Computed properties of PbHgI4 (R-3m)

PbHgI4 was modelled from PbCdI4 (R-3m; itself made from PbI2 by substitution) by replacing Cd by Hg.

The geometry is from PBE+D3(BJ) (our DFT code, 420 eV cutoff) under symmetry constraints. Single-point runs followed with the hybrid HSE06 (VASP). Values from r2SCAN+rVV10 (our DFT code) follow a separate relaxation.

Computing times, on virtual CPUs of a shared Intel Xeon (Granite Rapids) server
Method | k-points | One run
PBE+D3(BJ) (our DFT code) | 6×6×6 | 87 s on 1 CPU
r2SCAN+rVV10 (our DFT code) | 6×6×6 | 83 s on 1 CPU
HSE06 (VASP) | 3×3×3 | not given
One run is the wall time to compute the 6-atom cell from scratch, at fixed geometry with those k-points, plus any analysis of its bands, orbitals and charges, which differs between methods.

A machine-learned potential finds that this structure, once disturbed, distorts and gains at least 20 meV per atom. The HSE06 k-mesh misses a band edge, which was reached by a step of 0.46 eV along the PBE+D3(BJ) bands. Spin-orbit coupling is left out of the properties listed below, though the crystal holds Hg, I and Pb. The formation energy's elemental references include the I2 molecule.

Property | Method and value
Band gap (eV) | PBE+D3(BJ) gives 1.18, HSE06 gives 1.93, r2SCAN+rVV10 gives 1.43
Formation energy (eV/atom) | PBE+D3(BJ) gives −0.729, r2SCAN+rVV10 gives −0.776
Volume per atom (Å³) | PBE+D3(BJ) gives 38.71, r2SCAN+rVV10 gives 39.08
Harmonic-mean electron mass (m_e) | PBE+D3(BJ) gives 0.457, r2SCAN+rVV10 gives 0.502

In PBE+D3(BJ) the gap is indirect; the valence edge is mainly I p; the conduction edge is mainly Hg s and I p.

At 0 K, PBE+D3(BJ) finds it unstable against strain, though local-orbital LDA in the program CP2K finds no imaginary vibration at the zone centre.

The crystal is trigonal (R-3m). Its primitive cell in extended XYZ format, in Å:
6
Lattice="-4.3989 0 0 2.1994 -3.8096 0 -2.1994 1.2699 13.8585" pbc="T T T"
Hg -2.199 -1.27 6.929
I 0 -2.54 8.629
I -4.399 0 5.23
I 0 -2.54 1.98
I -4.399 0 11.878
Pb 0 0 0